Crystal record: GdRhAg12 (Fm-3c)

The starting structure is that of LaCoCu12 (Fm-3c), with La replaced by Gd, Co replaced by Rh, and Cu replaced by Ag.

VASP relaxed the atoms and the lattice in PBE+U, with PBE PAW potentials (Rh_pv, Ag, Gd), a 520 eV cutoff, Gaussian smearing of 0.1 eV, U = 6 eV on Gd f and 4×4×4 k-points along the computed cell's own vectors. The spins are collinear and spin–orbit coupling is left out, so no moment has an orbital part. An atom's moment is the part within a sphere round it, so the atoms' moments needn't add up to the cell's. In a test, a search of spin orders like the one below ended with antiparallel spins for three in four known antiferromagnets, and with parallel ones for seven in eight ferromagnets.

Computing times, on virtual CPUs of a shared Intel Xeon server
Method | k-points | Work | Runs | Total CPU time
PBE+U (VASP) | 4×4×4 | 1 cell of 28 atoms, relaxed | 3 | 9.5 h
A total includes any relaxation, mostly from another method's geometry, and further runs for band edges, spin states, other properties or references, whose cells and meshes can differ.

The PBE+U formation energy is against the pure elements, each relaxed by the same method, and has no fitted corrections. In a test on known compounds, such values lay typically 0.05 eV per atom from measured enthalpies, and over 0.18 in one case of ten.

The crystal is cubic (Fm-3c). Its 28-atom cell in POSCAR format:
GdRhAg12
1.0
0 6.5066 6.5066
6.5066 0 6.5066
6.5066 6.5066 0
Rh Ag Gd
2 24 2
Direct
0.5 0.5 0.5
0 0 0
0.2021 0.4397 0.7979
0.4397 0.2021 0.5603
0.5603 0.7979 0.4397
0.2979 0.0603 0.9397
0.0603 0.2979 0.7021
0.7021 0.0603 0.2979
0.2979 0.9397 0.7021
0.0603 0.9397 0.2979
0.7021 0.2979 0.9397
0.4397 0.5603 0.7979
0.7979 0.4397 0.5603
0.5603 0.2021 0.7979
0.5603 0.4397 0.2021
0.7979 0.2021 0.4397
0.2021 0.5603 0.4397
0.2021 0.7979 0.5603
0.4397 0.7979 0.2021
0.9397 0.2979 0.0603
0.9397 0.7021 0.2979
0.2979 0.7021 0.0603
0.9397 0.0603 0.7021
0.7021 0.9397 0.0603
0.0603 0.7021 0.9397
0.7979 0.5603 0.2021
0.25 0.25 0.25
0.75 0.75 0.75

Spin moments in μB, in the same order of atoms:
PBE+U: −0.04 −0.04 0.00 0.00 0.00 0.00 0.00 0.00 0.00 0.00 0.00 0.00 0.00 0.00 0.00 0.00 0.00 0.00 0.00 0.00 0.00 0.00 0.00 0.00 0.00 0.00 6.98 6.98

Net spin moment of the 28-atom cell: PBE+U gives 14.69 μB
Formation energy: PBE+U gives 0.043 eV/atom
Volume: PBE+U gives 19.68 Å³ per atom

In PBE+U the state given has parallel spins, and no gap or one of under 0.1 eV. Its spins started with sizes of 7 μB on Gd. The crystal was first relaxed from a start with parallel spins, and one other pattern of signs was then tried at that geometry. The first state is the one given. The other had antiparallel spins that cancel, and lay 9 meV per atom of Gd above it. So small a difference leaves the true order open. The relaxation kept the symmetry of the atoms and their starting spins. Any distortions of under 0.02 Å were then averaged out.

As the formation energy is positive, the crystal is unstable against its elements in this method.